Relaxed structures: Hf2TiO6

In Hf2TiO6, every Ti atom was replaced by Ge or Sn. Each began in the structure of Hf2TiO6, and the atoms and the lattice relaxed within its symmetry.

Hf2TiO6 (Immm), unstable to distortion according to a learned potential, relaxed in rSCAN (VASP):
{"group": "Immm", "cell": {"a": 3.518, "b": 4.955, "c": 10.473}, "sites": [["Hf", "4i", 0, 0, 0.3351], ["O", "4h", 0, 0.2584, 0.5], ["O", "8l", 0, 0.2465, 0.163], ["Ti", "2a", 0, 0, 0]]}

Hf2SnO6 (Immm), unstable to distortion according to a learned potential, relaxed in rSCAN (VASP):
{"group": "Immm", "cell": {"a": 3.535, "b": 5.046, "c": 10.796}, "sites": [["Hf", "4i", 0, 0, 0.3321], ["O", "4h", 0, 0.2488, 0.5], ["O", "8l", 0, 0.2493, 0.1671], ["Sn", "2a", 0, 0, 0]]}
